Mn6Cu2In (Immm)

This crystal was derived from Cu8In (I4/mmm) by replacing 75% of the Cu by Au in an ordered pattern, then replacing Au by Mn.

Structure relaxed by r2SCAN in our DFT code. Relaxed separately: the hybrid HSE06 (our DFT code), PBEsol (our DFT code) and SOGGA11 (VASP).

Computing times, on virtual CPUs of a shared AMD EPYC server
Method | k-points | One run
r2SCAN (our DFT code) | 9×9×9 | 1.9 min on 1 CPU
PBEsol (our DFT code) | 9×9×9 | 66 s on 1 CPU
SOGGA11 (VASP) | 9×9×9 | not given
r2SCAN+rVV10 (our DFT code) | 9×9×9 | 61 s on 1 CPU
HSE06 (our DFT code) | 9×9×9 | 72 s on 16 CPUs
One run is the wall time to compute the 9-atom cell from scratch, at fixed geometry with those k-points, plus any analysis of its bands, orbitals and charges, which differs between methods.

The properties listed below are for a state without spin. A further run found that under PBEsol a magnetic state lies lower, so the missing moment comes from the set-up and isn't that functional's prediction. Bulk Mn6Cu2In was computed without spin, since parallel spins gain little or nothing in it. At its relaxed geometry under PBEsol, an antiparallel start keeps its moments and ends about 50 meV per magnetic atom lower, so the moment, gap and stability given are not the ground state's. The formation energy's elemental references include antiferromagnetic fcc Mn. HSE06 tends to make a metal's bands too wide and its moments too large, so a GGA is often nearer to measurement. SOGGA11 is a GGA of the Minnesota family, which keeps the gradient expansion to second order and was otherwise fitted to molecules. The density of states is a broadened average over interpolated bands, and can be 20% or more from the value at the Fermi level itself.

Property | Method and value
Formation energy (eV/atom) | r2SCAN gives 0.544, PBEsol gives 0.200, SOGGA11 gives 0.191
Volume per atom (Å³) | r2SCAN gives 11.81, HSE06 gives 11.88, PBEsol gives 11.66, SOGGA11 gives 12.99
Bulk modulus (GPa) | PBEsol gives 214
Density of states at E_F (states/eV per atom) | r2SCAN gives 0.72, HSE06 gives 0.31, PBEsol gives 0.79, SOGGA11 gives 0.96
Shear modulus (GPa) | PBEsol gives 97
Debye temperature from elasticity (K) | PBEsol gives 481
Highest phonon at Γ (cm⁻¹) | PBEsol gives 351

It has no band gap in r2SCAN, and the states at the Fermi level are mainly Mn d. It has none in HSE06 either. The machine-learned potential SevenNet-l3i5 has no result, as it relaxes the crystal to another structure.

At 0 K, PBEsol finds no imaginary vibration at the zone centre. In r2SCAN it is unstable against its elements, as long as it has no moment.

{"space_group": "Immm (No. 71)", "abc_angstrom": [3.459, 7.722, 7.957], "angles": [90, 90, 90], "sites": [["Mn", "8l", 0, 0.3159, 0.3047], ["Cu", "4g", 0, 0.3343, 0], ["Mn", "4i", 0, 0, 0.3474], ["In", "2a", 0, 0, 0]]}